CoAuSi2 (Pmc21)

The starting structure is that of NiSi (Pnma), with Ni replaced by equal parts of Co and Au in one ordered arrangement.

We optimised the atoms and lattice with plane-wave PBE in VASP, keeping the symmetry. For comparison we relaxed it with the machine-learned potential PET-OMat-S.

Computing times, on virtual CPUs of a shared server
Method | k-points | One run
PBE (VASP) | 10×6×7 | 4.7 min on 1 CPU
PET-OMat-S | n/a | under 1 s on 1 CPU
One run is the wall time to compute the 8-atom cell from scratch, at fixed geometry with those k-points, plus any analysis of its bands, orbitals and charges, which differs between methods.

The density of states is a broadened average over interpolated bands, and can be 20% or more from the value at the Fermi level itself. The properties listed below are for a state with no moment on Co.

The crystal is orthorhombic (Pmc21). Its primitive cell in POSCAR format:
CoAuSi2
1.0
3.4775 0 0
0 6.0246 0
0 0 5.4409
Si Co Au
4 2 2
Direct
0 0.2906 0.1673
0.5 0.1194 0.8146
0 0.7094 0.6673
0.5 0.8806 0.3146
0 0.0559 0.5041
0 0.9441 0.0041
0.5 0.4277 0.5141
0.5 0.5723 0.0141

Property | Method and value
Formation energy (eV/atom) | PBE gives −0.241, PET-OMat-S gives −0.219
Volume per atom (Å³) | PBE gives 14.25, PET-OMat-S gives 14.23
Bulk modulus (GPa) | PBE gives 148, PET-OMat-S gives 137
Density of states at E_F (states/eV per atom) | PBE gives 0.33
Shear modulus (GPa) | PBE gives 67, PET-OMat-S gives 50
Highest phonon at Γ (cm⁻¹) | PBE gives 380, PET-OMat-S gives 372

It has no band gap in PBE, and the states at the Fermi level are mainly Co d.

At 0 K, PBE finds no imaginary vibration at the zone centre.